Relaxed structures from a DFT study of I on S's site in MoS2 (P63/mmc)

They can include metastable forms and reference structures, such as a clean host or a free molecule. Learned potentials proposed many of the starting structures, and made any amorphous part.

A periodic cell (IMo18S35, charge -1, net moment 2 μB), relaxed in DD-RSH-CAM:
54
Lattice="9.5196 0 0 4.7598 8.2442 0 0 0 12.4361" pbc="T T T"
S 1.589 0.913 1.528
S 4.76 0.91 1.53
S 7.935 0.913 1.527
S 3.176 3.664 1.534
S 6.346 3.663 1.534
S 9.522 3.663 1.53
S 4.76 6.407 1.536
S 7.934 6.41 1.532
S 11.106 6.409 1.532
Mo 3.174 1.829 3.061
Mo 6.342 1.826 3.061
Mo 9.518 1.825 3.063
Mo 4.758 4.572 3.071
Mo 7.929 4.577 3.063
Mo 11.108 4.575 3.064
Mo 6.346 7.319 3.063
Mo 9.517 7.321 3.069
Mo 12.689 7.32 3.063
S 1.601 0.907 4.583
S 4.761 0.914 4.603
S 7.923 0.908 4.584
S 3.173 3.66 4.604
S 6.351 3.658 4.603
S 9.521 3.673 4.586
S 4.76 6.41 4.605
S 7.933 6.409 4.603
S 11.108 6.409 4.604
I 9.52 1.826 7.308
S 4.761 4.579 7.835
S 7.912 4.611 7.849
S 6.364 7.292 7.85
S 12.677 7.303 7.85
S 3.196 1.823 7.862
S 6.326 1.82 7.855
S 11.115 4.6 7.861
S 9.517 7.322 7.868
Mo 1.66 0.859 9.405
Mo 4.767 0.917 9.393
Mo 7.879 0.872 9.398
Mo 3.199 3.676 9.377
Mo 6.338 3.673 9.375
Mo 9.51 3.762 9.407
Mo 4.762 6.399 9.377
Mo 7.931 6.41 9.403
Mo 11.114 6.414 9.395
S 9.526 1.837 10.833
S 3.186 1.845 10.926
S 6.344 1.841 10.925
S 4.763 4.578 10.918
S 7.905 4.586 10.931
S 11.13 4.58 10.926
S 6.341 7.302 10.933
S 9.523 7.326 10.928
S 12.7 7.313 10.931

A periodic cell (IMo18S35, net moment 1 μB), relaxed in DD-RSH-CAM:
54
Lattice="9.5196 0 0 4.7598 8.2442 0 0 0 12.4361" pbc="T T T"
S 1.587 0.913 1.534
S 4.76 0.912 1.535
S 7.935 0.913 1.534
S 3.178 3.663 1.536
S 6.346 3.662 1.536
S 9.522 3.661 1.536
S 4.761 6.404 1.536
S 7.935 6.409 1.535
S 11.105 6.41 1.533
Mo 3.174 1.827 3.066
Mo 6.341 1.827 3.067
Mo 9.518 1.825 3.069
Mo 4.759 4.572 3.073
Mo 7.928 4.576 3.068
Mo 11.109 4.577 3.065
Mo 6.345 7.317 3.066
Mo 9.517 7.321 3.071
Mo 12.69 7.316 3.064
S 1.599 0.904 4.589
S 4.761 0.914 4.605
S 7.923 0.903 4.588
S 3.175 3.661 4.606
S 6.349 3.66 4.607
S 9.524 3.675 4.589
S 4.761 6.408 4.606
S 7.933 6.409 4.605
S 11.109 6.409 4.604
I 9.475 1.867 7.35
S 6.31 1.823 7.843
S 4.769 4.567 7.835
S 7.909 4.615 7.837
S 11.132 4.612 7.841
S 12.676 7.291 7.842
S 3.183 1.819 7.867
S 6.364 7.298 7.857
S 9.51 7.327 7.859
Mo 1.657 0.859 9.432
Mo 4.765 0.917 9.393
Mo 7.894 0.893 9.354
Mo 3.188 3.681 9.375
Mo 6.356 3.658 9.374
Mo 9.522 3.726 9.352
Mo 4.759 6.393 9.373
Mo 7.935 6.405 9.399
Mo 11.107 6.416 9.383
S 9.525 1.83 10.827
S 3.192 1.846 10.933
S 6.362 1.823 10.917
S 4.771 4.569 10.913
S 7.943 4.564 10.915
S 11.109 4.575 10.907
S 6.343 7.285 10.939
S 9.523 7.323 10.927
S 12.699 7.325 10.906

A periodic cell (IMo18S35, charge -3), relaxed in DD-RSH-CAM:
54
Lattice="9.5196 0 0 4.7598 8.2442 0 0 0 12.4361" pbc="T T T"
S 1.599 0.922 1.516
S 4.757 0.906 1.534
S 7.939 0.921 1.513
S 3.161 3.662 1.535
S 6.354 3.653 1.547
S 9.524 3.662 1.539
S 4.759 6.406 1.565
S 7.92 6.41 1.552
S 11.113 6.411 1.55
Mo 3.164 1.843 3.064
Mo 6.359 1.816 3.067
Mo 9.533 1.821 3.07
Mo 4.738 4.531 3.079
Mo 7.931 4.561 3.076
Mo 11.106 4.562 3.075
Mo 9.515 7.327 3.08
Mo 6.339 7.365 3.08
Mo 12.692 7.365 3.075
S 1.614 0.927 4.608
S 4.756 0.916 4.615
S 7.931 0.925 4.612
S 6.359 3.642 4.611
S 3.158 3.656 4.62
S 9.525 3.666 4.603
S 4.757 6.405 4.609
S 7.924 6.411 4.613
S 11.113 6.415 4.617
I 9.518 1.745 7.273
S 4.749 4.586 7.848
S 7.906 4.598 7.846
S 6.349 7.281 7.833
S 12.645 7.285 7.84
S 3.187 1.804 7.862
S 6.324 1.803 7.866
S 11.063 4.568 7.894
S 9.5 7.303 7.873
Mo 1.633 0.834 9.393
Mo 7.896 0.838 9.389
Mo 4.757 0.899 9.394
Mo 3.192 3.661 9.376
Mo 6.338 3.686 9.385
Mo 4.738 6.418 9.384
Mo 7.898 6.397 9.413
Mo 11.097 6.396 9.408
Mo 9.436 3.776 9.473
S 9.516 1.832 10.845
S 3.173 1.831 10.916
S 6.342 1.831 10.917
S 4.747 4.582 10.915
S 11.125 4.559 10.932
S 6.328 7.31 10.945
S 9.505 7.319 10.944
S 12.674 7.306 10.95
S 7.86 4.61 10.966
